Relaxed structures: SnGe3

Biaxial strain was applied to SnGe3 in the (0001) plane. Positive strain is tensile. Indices refer to the conventional cell of the ordered crystal (R3m). On the cubic axes of the simpler crystal in which Ge and Sn aren't told apart, (0001) is of the type {111}. The atoms and the rest of the lattice relaxed, so that the only stress is the imposed one.

SnGe3 (R3m), -1% biaxial strain in the (0001) plane, relaxed in PBEsol (VASP):
{"group": "R3m", "cell": {"a": 4.129, "c": 20.584}, "sites": [["Ge", "3a", 0, 0, 0.1294], ["Ge", "3a", 0, 0, 0.5003], ["Ge", "3a", 0, 0, 0.6194], ["Sn", "3a", 0, 0, 0.0009]]}

SnGe3 (R3m), -0.5% biaxial strain in the (0001) plane, relaxed in PBEsol (VASP):
{"group": "R3m", "cell": {"a": 4.149, "c": 20.535}, "sites": [["Ge", "3a", 0, 0, 0.1295], ["Ge", "3a", 0, 0, 0.5002], ["Ge", "3a", 0, 0, 0.6197], ["Sn", "3a", 0, 0, 0.0006]]}

SnGe3 (R3m), +0.5% biaxial strain in the (0001) plane, relaxed in PBEsol (VASP):
{"group": "R3m", "cell": {"a": 4.191, "c": 20.44}, "sites": [["Ge", "3a", 0, 0, 0.3799], ["Ge", "3a", 0, 0, 0.5], ["Ge", "3a", 0, 0, 0.8703], ["Sn", "3a", 0, 0, 0.9999]]}

SnGe3 (R3m), +1% biaxial strain in the (0001) plane, relaxed in PBEsol (VASP):
{"group": "R3m", "cell": {"a": 4.212, "c": 20.392}, "sites": [["Ge", "3a", 0, 0, 0.3796], ["Ge", "3a", 0, 0, 0.5001], ["Ge", "3a", 0, 0, 0.8702], ["Sn", "3a", 0, 0, 0.0001]]}

SnGe3 (R3m), +1% biaxial strain in the (0001) plane, other dimensions held, relaxed in PBEsol (VASP):
{"group": "R3m", "cell": {"a": 4.212, "c": 20.487}, "sites": [["Ge", "3a", 0, 0, 0.3797], ["Ge", "3a", 0, 0, 0.5], ["Ge", "3a", 0, 0, 0.8703], ["Sn", "3a", 0, 0, 0]]}
